Computed properties of Zr2CS (R3m)

Zr2CS was built from Hf2CS (R3m) by replacing Hf by Zr.

r2SCAN: meta-GGA DFT (our DFT code), gave the structure
PBEsol: plane-wave DFT (our DFT code), relaxed for itself
RPA@r2SCAN: random-phase approximation (VASP), at the r2SCAN geometry

Computing times, on virtual CPUs of a shared AMD EPYC server
Method | k-points | One run
r2SCAN (our DFT code) | 13×13×13 | 56 s on 1 CPU
PBEsol (our DFT code) | 13×13×13 | 33 s on 1 CPU
OFR2 (VASP) | 13×13×13 | not given
SCAN (VASP) | 13×13×13 | not given
HSE06 (our DFT code) | 11×11×11 | 43 s on 6 CPUs
RPA@r2SCAN (VASP) | n/a | not given
One run is the wall time to compute the 4-atom cell from scratch, at fixed geometry with those k-points, plus any analysis of its bands, orbitals and charges, which differs between methods. The RPA's time for a cell covers about twenty starts of its program, on the primitive cell and several k-meshes, which count as one run.

The formation energy's elemental references include diamond-cubic C and the S8 molecule. The RPA's numerical error is about 5 meV per atom in a crystal with a clear gap and 15 in one without, or at times three times that, so it doesn't resolve smaller differences. The density of states is a broadened average over interpolated bands, and can be 20% or more from the value at the Fermi level itself. A review of the runs doubts the density of states, as the average over energy may be far from the value at the Fermi level itself, and can even change the other way.

data_Zr2CS
_symmetry_space_group_name_H-M 'R3m'
_symmetry_Int_Tables_number 160
_cell_length_a 3.41
_cell_length_b 3.41
_cell_length_c 18.462
_cell_angle_alpha 90
_cell_angle_beta 90
_cell_angle_gamma 120
loop_
_atom_site_label
_atom_site_fract_x
_atom_site_fract_y
_atom_site_fract_z
C1 0 0 0.4046
S1 0 0 0.2339
Zr1 0 0 0.9997
Zr2 0 0 0.801

At 0 K, PBEsol finds no imaginary vibration in a supercell of 500 atoms.

Formation energy (eV/atom): r2SCAN gives −1.574, PBEsol gives −1.479, RPA@r2SCAN gives −1.563
Volume per atom (Å³): r2SCAN gives 15.49, PBEsol gives 15.00
Bulk modulus (GPa): PBEsol gives 180
Density of states at E_F (states/eV per atom): r2SCAN gives 0.12, PBEsol gives 0.12
Shear modulus (GPa): PBEsol gives 126
Debye temperature from elasticity (K): PBEsol gives 600

It has no band gap in r2SCAN, and the states at the Fermi level are mainly Zr d. It has none in HSE06 either.

A sample of this composition has been made, with a cell that fits P63/mmc (Chen et al., 2021).